Relaxed structures: Zr4FeCu3

Films of Zr4FeCu3 with (110) faces were cut to different thicknesses. Each has the bulk's composition, and bare surfaces. The in-plane lattice was held at the bulk's, and all atoms relaxed.

The (110) surface of Zr4FeCu3 (P4/mmm), 6.8 Å film, spin-polarized, relaxed in PBEsol:
24
Lattice="13.0003 0 0 0 4.5008 0 0 0 17.5008" pbc="T T F"
Zr 1.463 2.25 6.454
Zr 11.537 2.25 6.454
Zr 4.832 2.25 6.587
Zr 8.168 2.25 6.587
Fe 0 0 6.733
Cu 3.16 0 6.673
Cu 6.5 0 6.678
Cu 9.84 0 6.673
Zr 1.502 0 8.75
Zr 4.812 0 8.75
Zr 8.188 0 8.75
Zr 11.499 0 8.75
Fe 0 2.25 8.75
Cu 3 2.25 8.75
Cu 6.5 2.25 8.75
Cu 10.001 2.25 8.75
Fe 0 0 10.767
Cu 3.16 0 10.828
Cu 6.5 0 10.823
Cu 9.84 0 10.828
Zr 4.832 2.25 10.914
Zr 8.168 2.25 10.914
Zr 1.463 2.25 11.047
Zr 11.537 2.25 11.047

The (110) surface of Zr4FeCu3 (P4/mmm), 6.8 Å film, spin-polarized, relaxed in r2SCAN (doubtful):
24
Lattice="12.9732 0 0 0 4.5974 0 0 0 17.5008" pbc="T T F"
Zr 1.515 2.299 6.431
Zr 11.458 2.299 6.431
Zr 4.86 2.299 6.497
Zr 8.113 2.299 6.497
Fe 0 0 6.636
Cu 3.184 0 6.618
Cu 6.487 0 6.583
Cu 9.789 0 6.618
Zr 1.55 0 8.75
Zr 4.848 0 8.75
Zr 8.125 0 8.75
Zr 11.424 0 8.75
Fe 0 2.299 8.75
Cu 3.126 2.299 8.75
Cu 6.487 2.299 8.75
Cu 9.847 2.299 8.75
Fe 0 0 10.865
Cu 3.184 0 10.883
Cu 6.487 0 10.918
Cu 9.789 0 10.883
Zr 4.86 2.299 11.003
Zr 8.113 2.299 11.003
Zr 1.515 2.299 11.07
Zr 11.458 2.299 11.07

The (110) surface of Zr4FeCu3 (P4/mmm), 9.0 Å film, spin-polarized, relaxed in PBEsol:
32
Lattice="13.0003 0 0 0 4.5008 0 0 0 19.7511" pbc="T T F"
Zr 1.454 2.25 6.45
Zr 11.547 2.25 6.45
Zr 4.833 2.25 6.467
Zr 8.168 2.25 6.467
Cu 3.226 0 6.728
Cu 6.5 0 6.741
Cu 9.775 0 6.728
Fe 0 0 6.809
Cu 3.161 2.25 8.506
Cu 6.5 2.25 8.483
Cu 9.84 2.25 8.506
Fe 0 2.25 8.688
Zr 1.541 0 8.776
Zr 4.851 0 8.843
Zr 8.149 0 8.843
Zr 11.459 0 8.776
Zr 4.851 2.25 10.909
Zr 8.149 2.25 10.909
Zr 1.541 2.25 10.975
Zr 11.459 2.25 10.975
Fe 0 0 11.063
Cu 3.161 0 11.245
Cu 9.84 0 11.245
Cu 6.5 0 11.268
Fe 0 2.25 12.942
Cu 3.226 2.25 13.023
Cu 6.5 2.25 13.01
Cu 9.775 2.25 13.023
Zr 1.454 0 13.301
Zr 4.833 0 13.285
Zr 8.168 0 13.285
Zr 11.547 0 13.301

The (110) surface of Zr4FeCu3 (P4/mmm), 9.0 Å film, spin-polarized, relaxed in r2SCAN (doubtful):
32
Lattice="12.9732 0 0 0 4.5974 0 0 0 19.7511" pbc="T T F"
Zr 1.499 2.299 6.396
Zr 4.88 2.299 6.354
Zr 8.093 2.299 6.354
Zr 11.475 2.299 6.396
Fe 0 0 6.666
Cu 3.269 0 6.67
Cu 6.487 0 6.665
Cu 9.705 0 6.67
Cu 3.234 2.299 8.469
Cu 6.487 2.299 8.461
Cu 9.739 2.299 8.469
Fe 0 2.299 8.657
Zr 1.576 0 8.76
Zr 4.869 0 8.82
Zr 8.105 0 8.82
Zr 11.397 0 8.76
Zr 4.869 2.299 10.931
Zr 8.105 2.299 10.931
Zr 1.576 2.299 10.991
Zr 11.397 2.299 10.991
Fe 0 0 11.094
Cu 3.234 0 11.282
Cu 6.487 0 11.29
Cu 9.739 0 11.282
Fe 0 2.299 13.085
Cu 3.269 2.299 13.081
Cu 6.487 2.299 13.086
Cu 9.705 2.299 13.081
Zr 1.499 0 13.355
Zr 4.88 0 13.397
Zr 8.093 0 13.397
Zr 11.475 0 13.355

The (110) surface of Zr4FeCu3 (P4/mmm), 11.3 Å film, spin-polarized, relaxed in PBEsol:
40
Lattice="13.0003 0 0 0 4.5008 0 0 0 22.0015" pbc="T T F"
Zr 1.46 2.25 6.445
Zr 11.54 2.25 6.445
Zr 4.841 2.25 6.514
Zr 8.159 2.25 6.514
Cu 3.232 0 6.716
Cu 9.768 0 6.716
Fe 0 0 6.765
Cu 6.5 0 6.77
Cu 3.139 2.25 8.594
Cu 6.5 2.25 8.601
Cu 9.861 2.25 8.594
Zr 1.519 0 8.746
Zr 11.481 0 8.746
Fe 0 2.25 8.69
Zr 4.823 0 8.845
Zr 8.177 0 8.845
Fe 0 0 11.001
Cu 3.104 0 11.001
Cu 6.5 0 11.001
Cu 9.896 0 11.001
Zr 1.533 2.25 11.001
Zr 4.831 2.25 11.001
Zr 8.169 2.25 11.001
Zr 11.467 2.25 11.001
Zr 4.823 0 13.157
Zr 8.177 0 13.157
Zr 1.519 0 13.255
Zr 11.481 0 13.255
Fe 0 2.25 13.312
Cu 3.139 2.25 13.407
Cu 6.5 2.25 13.401
Cu 9.861 2.25 13.407
Fe 0 0 15.237
Cu 6.5 0 15.232
Cu 3.232 0 15.286
Cu 9.768 0 15.286
Zr 4.841 2.25 15.488
Zr 8.159 2.25 15.488
Zr 1.46 2.25 15.557
Zr 11.54 2.25 15.557

The (110) surface of Zr4FeCu3 (P4/mmm), 11.3 Å film, spin-polarized, relaxed in r2SCAN (doubtful):
40
Lattice="12.9732 0 0 0 4.5974 0 0 0 22.0015" pbc="T T F"
Zr 1.499 2.299 6.369
Zr 4.891 2.299 6.393
Zr 8.082 2.299 6.393
Zr 11.474 2.299 6.369
Fe 0 0 6.593
Cu 3.266 0 6.635
Cu 9.708 0 6.635
Cu 6.487 0 6.659
Cu 3.198 2.299 8.545
Cu 9.775 2.299 8.545
Fe 0 2.299 8.627
Cu 6.487 2.299 8.553
Zr 1.545 0 8.699
Zr 11.428 0 8.699
Zr 4.837 0 8.792
Zr 8.136 0 8.792
Fe 0 0 11.001
Cu 3.136 0 11.001
Cu 6.487 0 11.001
Cu 9.837 0 11.001
Zr 1.563 2.299 11.001
Zr 4.859 2.299 11.001
Zr 8.114 2.299 11.001
Zr 11.41 2.299 11.001
Zr 4.837 0 13.21
Zr 8.136 0 13.21
Zr 1.545 0 13.302
Zr 11.428 0 13.302
Fe 0 2.299 13.374
Cu 6.487 2.299 13.449
Cu 3.198 2.299 13.457
Cu 9.775 2.299 13.457
Cu 6.487 0 15.343
Fe 0 0 15.408
Cu 3.266 0 15.367
Cu 9.708 0 15.367
Zr 1.499 2.299 15.632
Zr 4.891 2.299 15.608
Zr 8.082 2.299 15.608
Zr 11.474 2.299 15.632
